Relaxed structures: HfMnO4

In HfMnO4, one O atom in 16 (next to 2 Hf and 1 Mn) was replaced by N or F. All runs used one cell of 24 atoms, in which the atoms and the lattice relaxed.

HfMnO4 (P2/c), spin-polarized, not the ground state, relaxed in r2SCAN:
{"group": "P2/c", "cell": {"a": 4.745, "b": 5.205, "c": 5.007, "beta": 98.17}, "sites": [["Hf", "2f", 0.5, 0.2841, 0.25], ["Mn", "2e", 0, 0.1636, 0.75], ["O", "4g", 0.2318, 0.0817, 0.4786], ["O", "4g", 0.2578, 0.4041, 0.9011]]}

HfMnO4 (P2/c), spin-polarized, not the ground state, relaxed in HSE06:
{"group": "P2/c", "cell": {"a": 4.699, "b": 5.306, "c": 5.003, "beta": 96.35}, "sites": [["Hf", "2f", 0.5, 0.2986, 0.25], ["Mn", "2e", 0, 0.1569, 0.75], ["O", "4g", 0.2228, 0.0904, 0.4621], ["O", "4g", 0.2588, 0.3933, 0.8988]]}

N substituting for O (next to 2 Hf and 1 Mn) in HfMnO4 (P2/c), 1 in 16, spin-polarized, not the ground state, relaxed in r2SCAN:
24
Lattice="4.2069 0.0682 4.8769 -4.708 5.2129 0.1649 -4.7636 -5.2607 0.0668" pbc="T T T"
O -1.121 0.443 0.131
O -5.856 0.414 0.259
O -6.018 -2.121 0.639
O -5.99 3.113 0.668
Mn -0.159 -0.84 1.224
Hf -2.489 -3.715 1.325
Mn -4.882 -0.865 1.347
Hf -2.38 1.481 1.45
O -3.72 -2.089 2.074
O -3.705 3.123 2.109
O 0.831 0.461 2.332
O -3.91 0.447 2.445
O -1.425 -0.349 2.557
O -6.14 -0.379 2.734
O -1.542 -3.066 3.025
O -1.495 2.195 3.1
Hf -2.736 -1.441 3.771
Mn -0.347 0.929 3.817
Hf -2.764 3.762 3.813
Mn -5.121 0.85 3.866
O 0.752 -3.155 4.455
N 0.766 2.064 4.499
O 0.501 -0.501 4.778
O -4.225 -0.517 4.886

N substituting for O (next to 2 Hf and 1 Mn) in HfMnO4 (P2/c), 1 in 16, spin-polarized, not the ground state, relaxed in PBEsol:
24
Lattice="4.1501 0.0143 4.7861 -4.739 5.1147 0.1873 -4.7597 -5.1328 0.174" pbc="T T T"
O -1.134 0.391 0.082
O -5.868 0.393 0.269
O -6.034 -2.105 0.72
O -6.034 3.013 0.717
Mn -0.17 -0.853 1.235
Hf -2.545 -3.702 1.331
Mn -4.896 -0.864 1.42
Hf -2.46 1.382 1.398
O -3.764 -2.106 2.117
O -3.764 2.997 2.09
O 0.827 0.376 2.405
O -1.45 -0.378 2.523
O -3.919 0.38 2.575
O -6.187 -0.392 2.753
O -1.607 -3.022 3.033
O -1.584 2.119 3.06
Hf -2.789 -1.379 3.796
Mn -0.397 0.935 3.812
Hf -2.842 3.703 3.798
Mn -5.201 0.838 3.902
O 0.666 -3.027 4.414
N 0.654 2.073 4.395
O 0.533 -0.414 4.886
O -4.217 -0.405 5.04

F substituting for O (next to 2 Hf and 1 Mn) in HfMnO4 (P2/c), 1 in 16, spin-polarized, not the ground state, relaxed in r2SCAN:
24
Lattice="4.2621 0.1263 4.8943 -4.6929 5.1909 0.1604 -4.85 -5.3307 0.0267" pbc="T T T"
O -1.092 0.469 0.143
O -6 0.278 0.254
O -6.048 -2.193 0.627
O -6.012 3.074 0.608
Mn -0.158 -0.857 1.158
Hf -2.568 -3.733 1.332
Mn -4.937 -0.913 1.367
Hf -2.361 1.484 1.47
O -3.773 -2.12 2.145
O -3.685 3.088 2.08
O 0.864 0.422 2.289
O -3.959 0.461 2.377
O -1.473 -0.37 2.471
O -6.162 -0.439 2.753
O -1.558 -3.07 2.992
O -1.491 2.187 3.092
Hf -2.662 -1.419 3.761
Mn -5.123 0.821 3.843
Mn -0.412 0.875 3.825
Hf -2.774 3.768 3.785
O 0.736 -3.145 4.459
F 1 2.188 4.547
O -4.261 -0.591 4.783
O 0.537 -0.428 4.816

F substituting for O (next to 2 Hf and 1 Mn) in HfMnO4 (P2/c), 1 in 16, spin-polarized, not the ground state, relaxed in PBEsol:
24
Lattice="4.2151 0.1081 4.8251 -4.7042 5.1147 0.1957 -4.8534 -5.2469 0.0935" pbc="T T T"
O -1.129 0.422 0.102
O -6.012 0.266 0.264
O -6.067 -2.179 0.687
O -6.03 2.991 0.671
Mn -0.171 -0.866 1.159
Hf -2.587 -3.727 1.357
Mn -4.951 -0.913 1.41
Hf -2.393 1.434 1.464
O -3.716 3.009 2.096
O -3.808 -2.125 2.164
O 0.848 0.389 2.335
O -1.492 -0.363 2.453
O -3.951 0.408 2.483
O -6.207 -0.42 2.755
O -1.593 -3.008 2.998
O -1.524 2.167 3.085
Hf -2.722 -1.368 3.763
Mn -0.461 0.856 3.809
Hf -2.817 3.739 3.795
Mn -5.174 0.816 3.883
O 0.68 -3.065 4.435
F 0.938 2.18 4.485
O 0.517 -0.385 4.847
O -4.289 -0.545 4.873

F substituting for O (next to 2 Hf and 1 Mn) in HfMnO4 (P2/c), 1 in 16, spin-polarized, not the ground state, relaxed in HSE06:
24
Lattice="4.2744 0.1407 4.9156 -4.676 5.208 0.1494 -4.8408 -5.3547 -0.0084" pbc="T T T"
O -1.055 0.498 0.168
O -5.962 0.294 0.258
O -6.033 -2.178 0.598
O -5.995 3.114 0.584
Mn -0.155 -0.846 1.154
Hf -2.561 -3.722 1.311
Mn -4.922 -0.905 1.343
Hf -2.342 1.506 1.469
O -3.756 -2.115 2.122
O -3.669 3.111 2.063
O 0.869 0.423 2.274
O -3.949 0.466 2.337
O -1.459 -0.375 2.466
O -6.12 -0.445 2.75
O -1.544 -3.094 2.982
O -1.476 2.185 3.095
Hf -2.638 -1.438 3.74
Mn -5.089 0.818 3.818
Mn -0.39 0.873 3.821
Hf -2.754 3.766 3.769
O 0.758 -3.17 4.448
F 1.027 2.194 4.564
O -4.236 -0.592 4.746
O 0.541 -0.439 4.797
